Relaxed structures: CoSbS

Films of CoSbS with (100) faces were cut to different thicknesses. Each has the bulk's composition, and bare surfaces. The in-plane lattice was held at the bulk's, and all atoms relaxed.

CoSbS (Pmn21), relaxed in PBEsol (VASP):
{"group": "Pmn2_1", "cell": {"a": 3.58, "b": 4.788, "c": 5.754}, "sites": [["Co", "2a", 0, 0.2862, 0.999], ["S", "2a", 0, 0.4612, 0.6378], ["Sb", "2a", 0, 0.0345, 0.3709]]}

CoSbS (Pmn21), relaxed in PBE (CP2K):
{"group": "Pmn2_1", "cell": {"a": 3.653, "b": 4.922, "c": 5.881}, "sites": [["Co", "2a", 0, 0.2849, 0.9991], ["S", "2a", 0, 0.4594, 0.6372], ["Sb", "2a", 0, 0.0346, 0.3714]]}

The (100) surface of CoSbS (Pmn21), 3.6 Å film, relaxed in PBEsol (VASP):
6
Lattice="4.7875 0 0 0 5.7541 0 0 0 14.79" pbc="T T F"
S 1.893 4.652 6.126
Sb 0.363 1.003 6.463
Co 1.706 2.932 7.344
Co 3.081 0.055 7.446
Sb 4.425 3.88 8.327
S 2.895 1.775 8.664

The (100) surface of CoSbS (Pmn21), 3.6 Å film, relaxed in PBE (CP2K):
6
Lattice="4.9216 0 0 0 5.8818 0 0 0 14.79" pbc="T T F"
S 1.962 4.754 6.146
Sb 0.363 1.03 6.388
Co 1.712 2.994 7.35
Co 3.209 0.053 7.44
Sb 4.558 3.971 8.402
S 2.96 1.813 8.644

The (100) surface of CoSbS (Pmn21), 5.4 Å film, spin-polarized, relaxed in PBEsol (VASP):
9
Lattice="4.7875 0 0 0 5.7541 0 0 0 16.58" pbc="T T F"
Sb 0.231 0.83 6.542
S 2.104 4.915 6.537
Co 1.456 2.9 6.929
S 2.662 1.933 8.29
Sb 4.482 3.673 8.29
Co 3.381 5.744 8.29
Co 1.456 2.9 9.651
Sb 0.231 0.83 10.038
S 2.104 4.915 10.043

The (100) surface of CoSbS (Pmn21), 7.2 Å film, relaxed in PBEsol (VASP):
12
Lattice="4.7875 0 0 0 5.7541 0 0 0 18.37" pbc="T T F"
Sb 0.188 0.831 6.464
S 2.095 4.908 6.588
Co 1.446 2.889 6.825
S 2.568 2.034 8.349
Sb 4.576 3.636 8.343
Co 3.368 5.753 8.27
Sb 0.211 0.759 10.027
S 2.22 4.911 10.021
Co 1.419 2.876 10.1
Co 3.341 0.012 11.545
S 2.692 2.031 11.782
Sb 4.6 3.708 11.906

The (100) surface of CoSbS (Pmn21), 7.2 Å film, relaxed in PBE (CP2K):
12
Lattice="4.9216 0 0 0 5.8818 0 0 0 18.37" pbc="T T F"
Sb 0.212 0.848 6.376
S 2.155 5.014 6.546
Co 1.48 2.956 6.803
Co 3.47 0 8.236
S 2.641 2.084 8.335
Sb 4.701 3.711 8.34
Sb 0.221 0.77 10.03
S 2.281 5.025 10.035
Co 1.452 2.941 10.134
Co 3.441 0.015 11.567
S 2.766 2.073 11.824
Sb 4.709 3.789 11.994

The (100) surface of CoSbS (Pmn21), 8.9 Å film, relaxed in PBEsol (VASP):
15
Lattice="4.7875 0 0 0 5.7541 0 0 0 20.1599" pbc="T T F"
Sb 0.192 0.834 6.471
S 2.117 4.914 6.59
Co 1.464 2.891 6.834
Co 3.392 0.007 8.302
Sb 4.588 3.652 8.326
S 2.574 2.018 8.358
Sb 0.184 0.726 10.08
Co 1.419 2.863 10.08
S 2.21 4.956 10.08
S 2.574 2.018 11.802
Sb 4.588 3.652 11.833
Co 3.392 0.007 11.858
Co 1.464 2.891 13.326
S 2.117 4.914 13.57
Sb 0.192 0.834 13.689

The (100) surface of CoSbS (Pmn21), 8.9 Å film, relaxed in PBE (CP2K):
15
Lattice="4.9216 0 0 0 5.8818 0 0 0 20.1599" pbc="T T F"
Sb 0.22 0.851 6.369
S 2.174 5.019 6.526
Co 1.5 2.957 6.801
Co 3.489 0.014 8.251
S 2.647 2.066 8.332
Sb 4.708 3.731 8.299
Sb 0.186 0.733 10.08
Co 1.448 2.921 10.08
S 2.268 5.075 10.08
S 2.647 2.066 11.828
Co 3.489 0.014 11.909
Sb 4.708 3.731 11.861
Co 1.5 2.957 13.359
S 2.174 5.019 13.634
Sb 0.22 0.851 13.791
